Trigonal Ni3Al3Si from first principles

This crystal was built from Co3Al3Si (R-3m) by replacing Co by Ni.

Our DFT code relaxed the cell in r2SCAN, with our DFT code's soft PAW datasets, plane waves to 500 eV, Gaussian smearing of 0.1 eV. A copy was also relaxed with the hybrid HSE06 (our DFT code) and PBEsol (our DFT code).

Computing times, on virtual CPUs of a shared AMD EPYC server
Method | k-points | One run
r2SCAN (our DFT code) | 10×10×10 | 60 s on 1 CPU
PBEsol (our DFT code) | 10×10×10 | 33 s on 1 CPU
r2SCAN (our DFT code, second run) | 10×10×10 | 32 s on 1 CPU
HSE06 (our DFT code) | 8×8×8 | 39 s on 6 CPUs
RPA@PBEsol (VASP) | n/a | not given
PBEsol+DMFT (w2dynamics) | 10×10×10 | not given
One run is the wall time to compute the 7-atom cell from scratch, at fixed geometry with those k-points, plus any analysis of its bands, orbitals and charges, which differs between methods. The RPA's time for a cell covers about twenty starts of its program, on the primitive cell and several k-meshes, which count as one run. DMFT's k-points and times are for primitive cells, which can have fewer atoms, and one run covers its bands and all the iterations of its loop.

The properties listed below are for a state with no moment on Ni. HSE06 tends to make a metal's bands too wide and its moments too large, so a GGA is often nearer to measurement. The density of states is a broadened average over interpolated bands, and can be 20% or more from the value at the Fermi level itself.

Formation energy (eV/atom): r2SCAN gives −0.515, HSE06 gives −0.559, PBEsol gives −0.535
Volume per atom (Å³): r2SCAN gives 12.72, HSE06 gives 12.73, PBEsol gives 12.71
Bulk modulus (GPa): r2SCAN gives 162, HSE06 gives 159, PBEsol gives 160
Density of states at E_F (states/eV per atom): r2SCAN gives 0.32, HSE06 gives 0.25, PBEsol gives 0.34
Shear modulus (GPa): r2SCAN gives 89, HSE06 gives 87, PBEsol gives 84
Debye temperature from elasticity (K): r2SCAN gives 580, HSE06 gives 574, PBEsol gives 564

It has no band gap in r2SCAN, and the states at the Fermi level are mainly Ni d and Al p. It has none in HSE06 either. r2SCAN-L in the program VASP has no result, as it failed a test of convergence. Dynamical mean-field theory (PBEsol+DMFT in w2dynamics; U = 8.5 eV and J = 0.93 eV on Ni d) describes the paramagnet at 600 K. Such results depend on U and J. The paramagnet is a Fermi liquid. It has a mass enhancement of 1.1 and no large unscreened d moment.

At 0 K, PBEsol finds no imaginary vibration at the zone centre. The RPA's numerical error is about 5 meV per atom in a crystal with a clear gap and 15 in one without (40 in a magnetic metal), or at times three times that, so it doesn't resolve smaller differences. Its formation energies count from magnetic elements whose own energies can be 0.1 to 0.2 eV per atom off. In RPA@PBEsol (VASP), at the r2SCAN geometry and so with some strain energy, this crystal's formation energy from the elements is −0.440 eV/atom.

The crystal is trigonal (R-3m). Its primitive cell in extended XYZ format, in Å:
7
Lattice="3.9484 2.2796 1.6488 -3.9484 2.2796 1.6488 0 -4.5593 1.6488" pbc="T T T"
Al 0 2.28 1.649
Al -1.974 -1.14 1.649
Al 1.974 -1.14 1.649
Si 0 0 0
Ni 0 -2.28 0.824
Ni 1.974 1.14 0.824
Ni -1.974 1.14 0.824